Relaxed structures: Sc2Te3

Hydrostatic pressure was applied to Sc2Te3. The atoms and the lattice relaxed at each pressure.

Sc2Te3 (Fddd), relaxed in vdW-DF3-opt2 (Quantum ESPRESSO):
{"group": "Fddd", "origin": 2, "cell": {"a": 8.197, "b": 11.603, "c": 24.518}, "sites": [["Sc", "16g", 0.125, 0.125, 0.0432], ["Sc", "16g", 0.125, 0.125, 0.3736], ["Te", "16e", 0.1181, 0.375, 0.875], ["Te", "32h", 0.1226, 0.3737, 0.709]]}

Sc2Te3 (Fddd), at 0.5 GPa, relaxed in HSE06 (VASP):
{"group": "Fddd", "origin": 2, "cell": {"a": 8.264, "b": 11.665, "c": 24.679}, "sites": [["Sc", "16g", 0.125, 0.125, 0.0431], ["Sc", "16g", 0.125, 0.125, 0.3747], ["Te", "16e", 0.1226, 0.375, 0.875], ["Te", "32h", 0.1238, 0.3745, 0.2079]]}

Sc2Te3 (Fddd), at 0.5 GPa, relaxed in PBEsol (VASP):
{"group": "Fddd", "origin": 2, "cell": {"a": 8.097, "b": 11.479, "c": 24.262}, "sites": [["Sc", "16g", 0.125, 0.125, 0.3763], ["Sc", "16g", 0.125, 0.125, 0.5431], ["Te", "16e", 0.1156, 0.375, 0.375], ["Te", "32h", 0.1212, 0.3727, 0.2094]]}

Sc2Te3 (Fddd), at 0.5 GPa, relaxed in r2SCAN (VASP):
{"group": "Fddd", "origin": 2, "cell": {"a": 8.291, "b": 11.704, "c": 24.772}, "sites": [["Sc", "16g", 0.125, 0.125, 0.3752], ["Sc", "16g", 0.125, 0.125, 0.5428], ["Te", "16e", 0.1233, 0.375, 0.375], ["Te", "32h", 0.1238, 0.3746, 0.7079]]}

Sc2Te3 (Fddd), at 1 GPa, relaxed in HSE06 (VASP):
{"group": "Fddd", "origin": 2, "cell": {"a": 8.226, "b": 11.621, "c": 24.586}, "sites": [["Sc", "16g", 0.125, 0.125, 0.0431], ["Sc", "16g", 0.125, 0.125, 0.3745], ["Te", "16e", 0.1212, 0.375, 0.875], ["Te", "32h", 0.1248, 0.3749, 0.5418]]}

Sc2Te3 (Fddd), at 1 GPa, relaxed in PBEsol (VASP):
{"group": "Fddd", "origin": 2, "cell": {"a": 8.061, "b": 11.438, "c": 24.172}, "sites": [["Sc", "16g", 0.125, 0.125, 0.0432], ["Sc", "16g", 0.125, 0.125, 0.3734], ["Te", "16e", 0.1141, 0.375, 0.875], ["Te", "32h", 0.1202, 0.3722, 0.7097]]}

Sc2Te3 (Fddd), at 1 GPa, relaxed in r2SCAN (VASP):
{"group": "Fddd", "origin": 2, "cell": {"a": 8.255, "b": 11.66, "c": 24.682}, "sites": [["Sc", "16g", 0.125, 0.125, 0.0428], ["Sc", "16g", 0.125, 0.125, 0.3746], ["Te", "16e", 0.122, 0.375, 0.875], ["Te", "32h", 0.1247, 0.3749, 0.5419]]}

Sc2Te3 (Fddd), at 1.5 GPa, relaxed in HSE06 (VASP):
{"group": "Fddd", "origin": 2, "cell": {"a": 8.19, "b": 11.579, "c": 24.495}, "sites": [["Sc", "16g", 0.125, 0.125, 0.3757], ["Sc", "16g", 0.125, 0.125, 0.5431], ["Te", "16e", 0.1199, 0.375, 0.375], ["Te", "32h", 0.1243, 0.3744, 0.2084]]}

Sc2Te3 (Fddd), at 1.5 GPa, relaxed in PBEsol (VASP):
{"group": "Fddd", "origin": 2, "cell": {"a": 8.028, "b": 11.398, "c": 24.077}, "sites": [["Sc", "16g", 0.125, 0.125, 0.3768], ["Sc", "16g", 0.125, 0.125, 0.5433], ["Te", "16e", 0.1126, 0.375, 0.375], ["Te", "32h", 0.1193, 0.3717, 0.21]]}

Sc2Te3 (Fddd), at 1.5 GPa, relaxed in r2SCAN (VASP):
{"group": "Fddd", "origin": 2, "cell": {"a": 8.215, "b": 11.614, "c": 24.585}, "sites": [["Sc", "16g", 0.125, 0.125, 0.0429], ["Sc", "16g", 0.125, 0.125, 0.3744], ["Te", "16e", 0.1206, 0.375, 0.875], ["Te", "32h", 0.1243, 0.3743, 0.7084]]}

Sc2Te3 (Fddd), at 2 GPa, relaxed in HSE06 (VASP):
{"group": "Fddd", "origin": 2, "cell": {"a": 8.154, "b": 11.536, "c": 24.402}, "sites": [["Sc", "16g", 0.125, 0.125, 0.376], ["Sc", "16g", 0.125, 0.125, 0.5432], ["Te", "16e", 0.1184, 0.375, 0.375], ["Te", "32h", 0.1233, 0.3738, 0.2087]]}

Sc2Te3 (Fddd), at 2 GPa, relaxed in PBEsol (VASP):
{"group": "Fddd", "origin": 2, "cell": {"a": 7.998, "b": 11.361, "c": 23.982}, "sites": [["Sc", "16g", 0.125, 0.125, 0.0434], ["Sc", "16g", 0.125, 0.125, 0.373], ["Te", "16e", 0.1112, 0.375, 0.875], ["Te", "32h", 0.1185, 0.3712, 0.7103]]}

Sc2Te3 (Fddd), at 2 GPa, relaxed in r2SCAN (VASP):
{"group": "Fddd", "origin": 2, "cell": {"a": 8.187, "b": 11.581, "c": 24.509}, "sites": [["Sc", "16g", 0.125, 0.125, 0.0429], ["Sc", "16g", 0.125, 0.125, 0.3742], ["Te", "16e", 0.1195, 0.375, 0.875], ["Te", "32h", 0.1237, 0.3739, 0.7086]]}

Sc2Te3 (Fddd), at 2 GPa, relaxed in vdW-DF3-opt2 (Quantum ESPRESSO):
{"group": "Fddd", "origin": 2, "cell": {"a": 8.051, "b": 11.444, "c": 24.169}, "sites": [["Sc", "16g", 0.125, 0.125, 0.3773], ["Sc", "16g", 0.125, 0.125, 0.5435], ["Te", "16e", 0.1126, 0.375, 0.375], ["Te", "32h", 0.119, 0.3718, 0.21]]}
